Monoclinic ZnSn2GeO4 from first principles

This crystal was built from MgSn2GeO4 (Cm; itself made from SnO by substitution) by replacing Mg by Zn.

Structure relaxed by rev-vdW-DF2 in the program VASP. Also run on that structure: the hybrid HSE06@PBE (GPAW) and GLLB-SC (GPAW).

Computing times, on virtual CPUs of a shared server
Method | k-points | One run
rev-vdW-DF2 (VASP) | 7×7×3 | not given
GLLB-SC (GPAW) | 7×7×3 | 2.4 min on 2 CPUs
HSE06@PBE (GPAW) | 4×4×2 | 5 min on 2 CPUs
One run is the wall time to compute the 8-atom cell from scratch, at fixed geometry with those k-points, plus any analysis of its bands, orbitals and charges, which differs between methods.

A machine-learned potential finds that this structure, once disturbed, distorts and gains at least 19 meV per atom. The HSE06@PBE k-mesh misses a band edge, which was reached by a step of 0.27 eV along the rev-vdW-DF2 bands.

Property | Method and value
Band gap (eV) | rev-vdW-DF2 gives 1.32, HSE06@PBE gives 2.14, GLLB-SC gives 2.55
Formation energy (eV/atom) | rev-vdW-DF2 gives −1.343
Volume per atom (Å³) | rev-vdW-DF2 gives 16.50
Harmonic-mean electron mass (m_e) | rev-vdW-DF2 gives 0.463

In rev-vdW-DF2 the gap is indirect; the valence edge is mainly O p and Sn s; the conduction edge is mainly Sn p, Sn s and Ge p.

data_ZnSn2GeO4
_symmetry_space_group_name_H-M 'Cm'
_symmetry_Int_Tables_number 8
_cell_length_a 5.432
_cell_length_b 5.412
_cell_length_c 9.316
_cell_angle_alpha 90
_cell_angle_beta 105.4
_cell_angle_gamma 90
loop_
_atom_site_label
_atom_site_fract_x
_atom_site_fract_y
_atom_site_fract_z
O1 0.1106 0.2616 0.2476
O2 0.3645 0.2502 0.745
Zn1 0.0779 0 0.6642
Ge1 0.3723 0 0.1231
Sn1 0.669 0 0.8638
Sn2 0.9306 0 0.3636

Zn has 4 O at 2.05 Å; Sn has 4 O at 2.17 to 2.20 Å; Ge has 4 O at 1.97 to 2.50 Å.